Relaxed structures: HfTi2VO8

In HfTi2VO8, one Hf atom in 4 was replaced by Sb, La or Er. All runs used one cell of 48 atoms, in which the atoms and the lattice relaxed.

Sb substituting for Hf in HfTi2VO8 (P2), 1 in 4, spin-polarized, relaxed in PBEsol:
{"group": "C2", "cell": {"a": 13.364, "b": 11.02, "c": 9.198, "beta": 132.01}, "sites": [["Hf", "2a", 0, 0.0896, 0], ["Hf", "2b", 0, 0.088, 0.5], ["Hf", "2b", 0, 0.5908, 0.5], ["O", "4c", 0.081, 0.438, 0.6973], ["O", "4c", 0.0812, 0.9358, 0.1969], ["O", "4c", 0.0831, 0.439, 0.1991], ["O", "4c", 0.084, 0.694, 0.2201], ["O", "4c", 0.0851, 0.9379, 0.7021], ["O", "4c", 0.0885, 0.198, 0.7331], ["O", "4c", 0.0897, 0.6992, 0.7344], ["O", "4c", 0.091, 0.1968, 0.2358], ["O", "4c", 0.1594, 0.808, 0.5223], ["O", "4c", 0.1605, 0.3101, 0.5287], ["O", "4c", 0.1607, 0.3109, 0.0285], ["O", "4c", 0.1642, 0.8136, 0.0309], ["O", "4c", 0.1707, 0.5595, 0.0564], ["O", "4c", 0.1749, 0.5578, 0.558], ["O", "4c", 0.1754, 0.0587, 0.0586], ["O", "4c", 0.1755, 0.0555, 0.5596], ["Sb", "2a", 0, 0.5772, 0], ["Ti", "4c", 0.242, 0.9045, 0.7428], ["Ti", "4c", 0.2468, 0.4092, 0.7483], ["Ti", "4c", 0.2493, 0.169, 0.0006], ["Ti", "4c", 0.2498, 0.666, 0.4982], ["V", "4c", 0.0001, 0.3331, 0.2513], ["V", "4c", 0.0008, 0.8326, 0.7583]]}

La substituting for Hf in HfTi2VO8 (P2), 1 in 4, spin-polarized, relaxed in PBEsol:
{"group": "C2", "cell": {"a": 13.395, "b": 11.073, "c": 9.328, "beta": 131.96}, "sites": [["Hf", "2a", 0, 0.0868, 0], ["Hf", "2b", 0, 0.095, 0.5], ["Hf", "2b", 0, 0.5876, 0.5], ["La", "2a", 0, 0.6149, 0], ["O", "4c", 0.0738, 0.9364, 0.6914], ["O", "4c", 0.0835, 0.1981, 0.2263], ["O", "4c", 0.0841, 0.4351, 0.7], ["O", "4c", 0.0851, 0.4295, 0.2101], ["O", "4c", 0.0858, 0.941, 0.2045], ["O", "4c", 0.0862, 0.6922, 0.7361], ["O", "4c", 0.0893, 0.1978, 0.7357], ["O", "4c", 0.1109, 0.7178, 0.2729], ["O", "4c", 0.1496, 0.3122, 0.5169], ["O", "4c", 0.1501, 0.8025, 0.0227], ["O", "4c", 0.1613, 0.3094, 0.0258], ["O", "4c", 0.1619, 0.8129, 0.5434], ["O", "4c", 0.175, 0.0592, 0.5593], ["O", "4c", 0.1751, 0.5555, 0.56], ["O", "4c", 0.1761, 0.0515, 0.0639], ["O", "4c", 0.1944, 0.5496, 0.071], ["Ti", "4c", 0.2409, 0.1631, 0.4828], ["Ti", "4c", 0.2423, 0.9031, 0.2478], ["Ti", "4c", 0.247, 0.1617, 0.9996], ["Ti", "4c", 0.2476, 0.4067, 0.2429], ["V", "4c", 0, 0.8338, 0.742], ["V", "4c", 0.0003, 0.3386, 0.2525]]}
